Relaxed structures: Ga3PAs2

In Ga3PAs2, every Ga atom was replaced by Al or In. Each began in the structure of Ga3PAs2, and the atoms and the lattice relaxed within its symmetry.

Ga3PAs2 (I-4m2), relaxed in LDA (VASP):
{"group": "I-4m2", "cell": {"a": 3.92, "c": 16.583}, "sites": [["As", "4f", 0, 0.5, 0.0853], ["Ga", "2b", 0, 0, 0.5], ["Ga", "4e", 0, 0, 0.1706], ["P", "2d", 0, 0.5, 0.75]]}

Ga3PAs2 (I-4m2), relaxed in PBE (GPAW):
{"group": "I-4m2", "cell": {"a": 4.028, "c": 17.046}, "sites": [["As", "4f", 0, 0.5, 0.0852], ["Ga", "2b", 0, 0, 0.5], ["Ga", "4e", 0, 0, 0.1705], ["P", "2d", 0, 0.5, 0.75]]}

Al3PAs2 (I-4m2), relaxed in LDA (VASP):
{"group": "I-4m2", "cell": {"a": 3.946, "c": 16.705}, "sites": [["Al", "2b", 0, 0, 0.5], ["Al", "4e", 0, 0, 0.1705], ["As", "4f", 0, 0.5, 0.0853], ["P", "2d", 0, 0.5, 0.75]]}

In3PAs2 (I-4m2), relaxed in LDA (VASP):
{"group": "I-4m2", "cell": {"a": 4.225, "c": 17.867}, "sites": [["As", "4f", 0, 0.5, 0.0852], ["In", "2b", 0, 0, 0.5], ["In", "4e", 0, 0, 0.1704], ["P", "2d", 0, 0.5, 0.75]]}

In3PAs2 (I-4m2), relaxed in r2SCAN+rVV10 (VASP):
{"group": "I-4m2", "cell": {"a": 4.259, "c": 18.03}, "sites": [["As", "4f", 0, 0.5, 0.0852], ["In", "2b", 0, 0, 0.5], ["In", "4e", 0, 0, 0.1703], ["P", "2d", 0, 0.5, 0.75]]}

Al3PAs2 (I-4m2), held on the lattice of Ga3PAs2, relaxed in LDA (VASP):
{"group": "I-4m2", "cell": {"a": 3.92, "c": 16.583}, "sites": [["Al", "2b", 0, 0, 0.5], ["Al", "4e", 0, 0, 0.1706], ["As", "4f", 0, 0.5, 0.0853], ["P", "2d", 0, 0.5, 0.75]]}

Al3PAs2 (I-4m2), held on the lattice of Ga3PAs2, relaxed in r2SCAN+rVV10 (VASP):
{"group": "I-4m2", "cell": {"a": 3.947, "c": 16.702}, "sites": [["Al", "2b", 0, 0, 0.5], ["Al", "4e", 0, 0, 0.1705], ["As", "4f", 0, 0.5, 0.0853], ["P", "2d", 0, 0.5, 0.75]]}
